Relaxed structures: Sc2Ni2In

The outermost plane of Ni on both faces of a (100) film of Sc2Ni2In was replaced by Fe, Cu or Pd. The film has 10 atoms in its cell. They relaxed, at the in-plane lattice that an earlier step gave it.

A (100) film of Sc2Ni2In, about 7 Å thick (on the ordered crystal's own axes), relaxed in PBEsol (VASP):
10
Lattice="7.0657 0 0 0 3.3073 0 0 0 18.946" pbc="T T F"
Sc 6.006 1.654 6.655
Ni 0.936 0 6.934
In 3.481 0 7.668
Ni 6.098 0 8.526
Sc 1.142 1.654 8.923
Sc 4.675 1.654 10.023
Ni 2.566 0 10.42
In 7.014 0 11.278
Ni 4.469 0 12.012
Sc 2.473 1.654 12.291

A (100) film of Sc2Ni2In, about 7 Å thick (on the ordered crystal's own axes), relaxed in vdW-DF2 (SIESTA):
10
Lattice="7.0657 0 0 0 3.3073 0 0 0 18.946" pbc="T T F"
Sc 6.033 1.654 6.45
Ni 0.902 0 6.732
In 3.492 0 7.373
Ni 6.114 0 8.52
Sc 1.124 1.654 8.901
Sc 4.657 1.654 10.045
Ni 2.581 0 10.426
In 7.025 0 11.573
Ni 4.434 0 12.214
Sc 2.5 1.654 12.496

A (100) film of Sc2Ni2In, about 7 Å thick (on the ordered crystal's own axes), with Fe for the outermost Ni, spin-polarized, relaxed in PBEsol (VASP):
10
Lattice="7.0657 0 0 0 3.3073 0 0 0 18.636" pbc="T T F"
Sc 5.946 1.654 6.417
Fe 0.883 0 6.753
In 3.485 0 7.507
Ni 6.171 0 8.353
Sc 1.18 1.654 8.79
Sc 4.712 1.654 9.846
Ni 2.638 0 10.283
In 7.018 0 11.129
Fe 4.416 0 11.883
Sc 2.413 1.654 12.219

A (100) film of Sc2Ni2In, about 7 Å thick (on the ordered crystal's own axes), with Fe for the outermost Ni, spin-polarized, relaxed in vdW-DF2 (SIESTA):
10
Lattice="7.0657 0 0 0 3.3073 0 0 0 18.636" pbc="T T F"
Sc 5.949 1.654 6.196
Fe 0.903 0 6.515
In 3.495 0 7.28
Ni 6.173 0 8.299
Sc 1.145 1.654 8.759
Sc 4.678 1.654 9.877
Ni 2.64 0 10.337
In 7.028 0 11.356
Fe 4.435 0 12.121
Sc 2.416 1.654 12.44

A (100) film of Sc2Ni2In, about 7 Å thick (on the ordered crystal's own axes), with Cu for the outermost Ni, relaxed in PBEsol (VASP):
10
Lattice="7.0657 0 0 0 3.3073 0 0 0 18.636" pbc="T T F"
Sc 5.821 1.654 6.494
Cu 0.971 0 6.65
In 3.476 0 7.517
Ni 6.196 0 8.315
Sc 1.2 1.654 8.829
Sc 4.733 1.654 9.807
Ni 2.663 0 10.321
In 7.009 0 11.119
Cu 4.504 0 11.986
Sc 2.288 1.654 12.142

A (100) film of Sc2Ni2In, about 7 Å thick (on the ordered crystal's own axes), with Cu for the outermost Ni, relaxed in vdW-DF2 (SIESTA):
10
Lattice="7.0657 0 0 0 3.3073 0 0 0 18.636" pbc="T T F"
Sc 5.829 1.654 6.323
Cu 0.943 0 6.387
In 3.465 0 7.302
Ni 6.223 0 8.288
Sc 1.205 1.654 8.823
Sc 4.738 1.654 9.813
Ni 2.69 0 10.348
In 6.998 0 11.334
Cu 4.475 0 12.249
Sc 2.296 1.654 12.313

A (100) film of Sc2Ni2In, about 7 Å thick (on the ordered crystal's own axes), with Pd for the outermost Ni, relaxed in PBEsol (VASP):
10
Lattice="7.0657 0 0 0 3.3073 0 0 0 18.636" pbc="T T F"
Pd 0.943 0 6.542
Sc 5.903 1.654 6.491
In 3.52 0 7.572
Ni 6.12 0 8.383
Sc 1.178 1.654 8.747
Sc 4.71 1.654 9.889
Ni 2.588 0 10.253
In 7.053 0 11.064
Pd 4.476 0 12.094
Sc 2.37 1.654 12.145

A (100) film of Sc2Ni2In, about 7 Å thick (on the ordered crystal's own axes), with Pd for the outermost Ni, relaxed in vdW-DF2 (SIESTA):
10
Lattice="7.0657 0 0 0 3.3073 0 0 0 18.636" pbc="T T F"
Pd 0.917 0 6.247
Sc 5.886 1.654 6.307
In 3.526 0 7.358
Ni 6.156 0 8.379
Sc 1.179 1.654 8.709
Sc 4.712 1.654 9.927
Ni 2.623 0 10.257
In 7.059 0 11.278
Sc 2.353 1.654 12.329
Pd 4.45 0 12.389
